Relaxed structures: Cu2ZnSnS4

In Cu2ZnSnS4, one Sn atom in 4 was replaced by Al, Ga or Nb. All runs used one cell of 32 atoms, in which the atoms and the lattice relaxed.

Cu2ZnSnS4 (I-4), relaxed in PBE (GPAW):
{"group": "I-4", "cell": {"a": 5.477, "c": 10.934}, "sites": [["Cu", "2a", 0, 0, 0], ["Cu", "2c", 0, 0.5, 0.25], ["S", "8g", 0.2357, 0.7578, 0.1292], ["Sn", "2b", 0, 0, 0.5], ["Zn", "2d", 0, 0.5, 0.75]]}

Al substituting for Sn in Cu2ZnSnS4 (I-4), 1 in 4, relaxed in PBE (GPAW):
{"group": "I-4", "cell": {"a": 7.684, "c": 21.803}, "sites": [["Al", "2b", 0, 0, 0.5], ["Cu", "4e", 0, 0, 0.2482], ["Cu", "4f", 0, 0.5, 0.0004], ["Cu", "8g", 0.2446, 0.2478, 0.377], ["S", "8g", 0.003, 0.7597, 0.1837], ["S", "8g", 0.003, 0.2468, 0.4404], ["S", "8g", 0.0038, 0.2621, 0.9351], ["S", "8g", 0.0039, 0.7633, 0.6855], ["Sn", "2a", 0, 0, 0], ["Sn", "2c", 0, 0.5, 0.25], ["Sn", "2d", 0, 0.5, 0.75], ["Zn", "8g", 0.2421, 0.7523, 0.3777]]}

Ga substituting for Sn in Cu2ZnSnS4 (I-4), 1 in 4, relaxed in PBE (GPAW):
{"group": "I-4", "cell": {"a": 7.687, "c": 21.854}, "sites": [["Cu", "4e", 0, 0, 0.2488], ["Cu", "4f", 0, 0.5, 0.0007], ["Cu", "8g", 0.2452, 0.2489, 0.3766], ["Ga", "2b", 0, 0, 0.5], ["S", "8g", 0.0027, 0.7604, 0.1842], ["S", "8g", 0.0038, 0.2621, 0.9352], ["S", "8g", 0.0039, 0.2511, 0.4391], ["S", "8g", 0.004, 0.7628, 0.6853], ["Sn", "2a", 0, 0, 0], ["Sn", "2c", 0, 0.5, 0.25], ["Sn", "2d", 0, 0.5, 0.75], ["Zn", "8g", 0.2429, 0.7518, 0.3775]]}

Nb substituting for Sn in Cu2ZnSnS4 (I-4), 1 in 4, spin-polarized, relaxed in PBE (GPAW):
{"group": "I-4", "cell": {"a": 7.719, "c": 21.852}, "sites": [["Cu", "4e", 0, 0, 0.249], ["Cu", "4f", 0, 0.5, 0.0005], ["Cu", "8g", 0.2461, 0.2472, 0.3768], ["Nb", "2b", 0, 0, 0.5], ["S", "8g", 0.0004, 0.2515, 0.4383], ["S", "8g", 0.0027, 0.7633, 0.6855], ["S", "8g", 0.0034, 0.2617, 0.9354], ["S", "8g", 0.0058, 0.7605, 0.1841], ["Sn", "2a", 0, 0, 0], ["Sn", "2c", 0, 0.5, 0.25], ["Sn", "2d", 0, 0.5, 0.75], ["Zn", "8g", 0.2493, 0.2505, 0.1251]]}
